Computed properties of Au2SnBi (Pmmn)

The starting structure is a calculated one from the Alexandria database (agm005600163).

Method
r2SCAN: meta-GGA DFT (our DFT code), gave the structure
PBEsol: plane-wave DFT (our DFT code), relaxed for itself
PET-OMAD-S: machine-learned potential, relaxed for itself

Computing times, on virtual CPUs of a shared AMD EPYC server
Method | k-points | One run
r2SCAN (our DFT code) | 8×7×5 | 1.7 min on 1 CPU
r2SCAN (VASP) | 8×7×5 | not given
PBEsol (our DFT code) | 8×7×5 | 53 s on 1 CPU
r2SCAN+SOC (our DFT code) | 8×7×5 | 96 s on 4 CPUs
HSE06 (our DFT code) | 8×7×5 | 1.8 min on 8 CPUs
HISS+SOC (our DFT code) | 8×7×5 | 6 min on 16 CPUs
PET-OMAD-S | n/a | under 1 s on 1 CPU
One run is the wall time to compute the 8-atom cell from scratch, at fixed geometry with those k-points, plus any analysis of its bands, orbitals and charges, which differs between methods.

The density of states is a broadened average over interpolated bands, and can be 20% or more from the value at the Fermi level itself.

Properties
Property | Method and value
Formation energy (eV/atom) | r2SCAN gives −0.074, PBEsol gives −0.137, PET-OMAD-S gives −0.131
Volume per atom (Å³) | r2SCAN gives 24.32, PBEsol gives 23.78, PET-OMAD-S gives 23.73
Bulk modulus (GPa) | PBEsol gives 92, PET-OMAD-S gives 85
Density of states at E_F (states/eV per atom) | r2SCAN gives 0.40, PBEsol gives 0.41
Highest phonon at Γ (cm⁻¹) | PBEsol gives 168, PET-OMAD-S gives 166

It has no band gap in r2SCAN. It has none in HSE06 or HISS+SOC either.

Stability
At 0 K, PBEsol finds no imaginary vibration at the zone centre.

Structure
Orthorhombic, Pmmn (No. 59, origin choice 1), with a = 4.402 Å, b = 5.596 Å, c = 7.898 Å
Sn 2a (0, 0, 0.918)
Au 4e (0, 0.250, 0.231)
Bi 2b (1/2, 0, 0.422)